Relaxed structures: MnHg

Biaxial strain was applied to MnHg in the (111) plane. Positive strain is tensile. The atoms and the rest of the lattice relaxed, so that the only stress is the imposed one.

MnHg (Pm-3m), -3% biaxial strain in the (111) plane, spin-polarized, relaxed in PBE (VASP):
{"group": "R-3m", "cell": {"a": 4.539, "c": 5.856}, "sites": [["Hg", "3b", 0, 0, 0.5], ["Mn", "3a", 0, 0, 0]]}

MnHg (Pm-3m), -1.5% biaxial strain in the (111) plane, spin-polarized, relaxed in PBE (VASP):
{"group": "R-3m", "cell": {"a": 4.61, "c": 5.786}, "sites": [["Hg", "3b", 0, 0, 0.5], ["Mn", "3a", 0, 0, 0]]}

MnHg (Pm-3m), +1.5% biaxial strain in the (111) plane, spin-polarized, relaxed in PBE (VASP):
{"group": "R-3m", "cell": {"a": 4.75, "c": 5.689}, "sites": [["Hg", "3b", 0, 0, 0.5], ["Mn", "3a", 0, 0, 0]]}

MnHg (Pm-3m), +3% biaxial strain in the (111) plane, spin-polarized, relaxed in PBE (VASP):
{"group": "R-3m", "cell": {"a": 4.82, "c": 5.655}, "sites": [["Hg", "3b", 0, 0, 0.5], ["Mn", "3a", 0, 0, 0]]}

MnHg (Pm-3m), +3% biaxial strain in the (111) plane, other dimensions held, spin-polarized, relaxed in PBE (VASP):
{"group": "R-3m", "cell": {"a": 4.82, "c": 5.732}, "sites": [["Hg", "3b", 0, 0, 0.5], ["Mn", "3a", 0, 0, 0]]}
